Crystal record: Sc2AgSi2 (P4/mbm)

The starting structure is a calculated one from the Alexandria database (agm003018623).

Method
The geometry is from r2SCAN (our DFT code, 500 eV cutoff) under symmetry constraints. Values from the hybrid HSE06 (our DFT code) and PBEsol (our DFT code) follow a separate relaxation.

Computing times, on virtual CPUs of a shared AMD EPYC server
Method | k-points | One run
r2SCAN (our DFT code) | 5×5×7 | 36 s on 1 CPU
PBEsol (our DFT code) | 5×5×7 | 20 s on 1 CPU
SCAN (VASP) | 5×5×7 | not given
MS0 (VASP) | 5×5×7 | not given
HSE06 (our DFT code) | 5×5×7 | 38 s on 4 CPUs
One run is the wall time to compute the 10-atom cell from scratch, at fixed geometry with those k-points, plus any analysis of its bands, orbitals and charges, which differs between methods.

The resistivity is only the part that phonons cause in a perfect, ordered crystal, by the Boltzmann equation with harmonic phonons and no thermal expansion. In tests, half of 74 compounds measured 1.1 to 2 times r2SCAN's value, or 1.2 to 2.1 times PBEsol's, in part from their defects. A quarter measured more, carbides often several times as much, and a few about a third less than was computed. The mean over directions is the inverse of the mean conductivity, and is near a polycrystal's value. HSE06 tends to make a metal's bands too wide and its moments too large, so a GGA is often nearer to measurement.

Structure
The crystal is tetragonal (P4/mbm). Its primitive cell in POSCAR format:
Sc2AgSi2
1.0
6.6626 0 0
0 6.6626 0
0 0 4.0105
Si Sc Ag
4 4 2
Direct
0.3756 0.8756 0.5
0.6244 0.1244 0.5
0.1244 0.3756 0.5
0.8756 0.6244 0.5
0.1736 0.6736 0
0.8264 0.3264 0
0.3264 0.1736 0
0.6736 0.8264 0
0 0 0.5
0.5 0.5 0.5

Stability
At 0 K, r2SCAN finds no imaginary vibration in a supercell of 120 atoms.

Properties
Formation energy (eV/atom): r2SCAN gives −0.676, HSE06 gives −0.690, PBEsol gives −0.723
Volume per atom (Å³): r2SCAN gives 17.80, HSE06 gives 17.84, PBEsol gives 17.29
Resistivity from phonons at 300 K (mean over directions), in μΩ cm: r2SCAN gives 33.9, PBEsol gives 30.1
Bulk modulus (GPa): PBEsol gives 109

It has no band gap in r2SCAN, and the states at the Fermi level are mainly Sc d. It has none in HSE06 either.